Relaxed structures: NbMo3Al2C2

One point defect at a time was put into NbMo3Al2C2: C vacancy (next to 6 Mo); Al-on-Mo antisite (site 3 of 3). The perfect cell has 32 atoms. Its lattice was held, and the atoms relaxed.

A neutral C vacancy (next to 6 Mo) in NbMo3Al2C2 (P3m1), 32-atom cell, relaxed in r2SCAN (VASP):
{"group": "P3m1", "cell": {"a": 6.074, "c": 13.566}, "sites": [["Al", "1b", "1/3", "2/3", 0.2447], ["Al", "1c", "2/3", "1/3", 0.7591], ["Al", "3d", 0.166, 0.3319, 0.7567], ["Al", "3d", 0.3324, 0.1662, 0.2477], ["C", "1a", 0, 0, 0.494], ["C", "3d", 0.0001, 0.5001, 0.4939], ["C", "3d", 0.0005, 0.5002, 0.0021], ["Mo", "1b", "1/3", "2/3", 0.915], ["Mo", "1c", "2/3", "1/3", 0.0892], ["Mo", "1c", "2/3", "1/3", 0.4081], ["Mo", "3d", 0.1568, 0.3136, 0.0846], ["Mo", "3d", 0.1665, 0.3329, 0.4072], ["Mo", "3d", 0.317, 0.1585, 0.9189], ["Nb", "1b", "1/3", "2/3", 0.588], ["Nb", "3d", 0.3333, 0.1666, 0.5891]]}

A neutral C vacancy (next to 6 Mo) in NbMo3Al2C2 (P3m1), 32-atom cell, relaxed in PBEsol (VASP):
{"group": "P3m1", "cell": {"a": 6.043, "c": 13.509}, "sites": [["Al", "1b", "1/3", "2/3", 0.2444], ["Al", "1c", "2/3", "1/3", 0.7591], ["Al", "3d", 0.166, 0.3321, 0.7565], ["Al", "3d", 0.3325, 0.1663, 0.2476], ["C", "1a", 0, 0, 0.494], ["C", "3d", 0.0001, 0.5001, 0.494], ["C", "3d", 0.0004, 0.5002, 0.0021], ["Mo", "1b", "1/3", "2/3", 0.9154], ["Mo", "1c", "2/3", "1/3", 0.0887], ["Mo", "1c", "2/3", "1/3", 0.4087], ["Mo", "3d", 0.1577, 0.3153, 0.0847], ["Mo", "3d", 0.1665, 0.333, 0.4078], ["Mo", "3d", 0.3187, 0.1593, 0.9188], ["Nb", "1b", "1/3", "2/3", 0.5875], ["Nb", "3d", 0.3333, 0.1666, 0.5886]]}

A neutral Al-on-Mo antisite (site 3 of 3) in NbMo3Al2C2 (P3m1), 32-atom cell, relaxed in r2SCAN (VASP):
{"group": "P3m1", "cell": {"a": 6.074, "c": 13.566}, "sites": [["Al", "1a", 0, 0, 0.7574], ["Al", "1c", "2/3", "1/3", 0.2486], ["Al", "1c", "2/3", "1/3", 0.913], ["Al", "3d", 0.1644, 0.3287, 0.2489], ["Al", "3d", 0.5004, 0.0007, 0.7539], ["C", "1b", "1/3", "2/3", 0.0029], ["C", "1b", "1/3", "2/3", 0.494], ["C", "3d", 0.3341, 0.167, 0.4941], ["C", "3d", 0.3412, 0.1706, 0.0014], ["Mo", "1a", 0, 0, 0.0837], ["Mo", "1a", 0, 0, 0.4085], ["Mo", "3d", 0.1644, 0.3288, 0.9157], ["Mo", "3d", 0.5001, 0.0003, 0.4074], ["Mo", "3d", 0.503, 0.0059, 0.0906], ["Nb", "1c", "2/3", "1/3", 0.5902], ["Nb", "3d", 0.1663, 0.3327, 0.5885]]}

A neutral Al-on-Mo antisite (site 3 of 3) in NbMo3Al2C2 (P3m1), 32-atom cell, relaxed in PBEsol (VASP):
{"group": "P3m1", "cell": {"a": 6.043, "c": 13.509}, "sites": [["Al", "1a", 0, 0, 0.7571], ["Al", "1c", "2/3", "1/3", 0.2488], ["Al", "1c", "2/3", "1/3", 0.9124], ["Al", "3d", 0.0003, 0.5002, 0.7535], ["Al", "3d", 0.1649, 0.3297, 0.2489], ["C", "1b", "1/3", "2/3", 0.0032], ["C", "1b", "1/3", "2/3", 0.4942], ["C", "3d", 0.334, 0.167, 0.4942], ["C", "3d", 0.3408, 0.1704, 0.0015], ["Mo", "1a", 0, 0, 0.0839], ["Mo", "1a", 0, 0, 0.409], ["Mo", "3d", 0.1645, 0.329, 0.9161], ["Mo", "3d", 0.5001, 0.0002, 0.4082], ["Mo", "3d", 0.5029, 0.0057, 0.0902], ["Nb", "1c", "2/3", "1/3", 0.5895], ["Nb", "3d", 0.1663, 0.3326, 0.588]]}
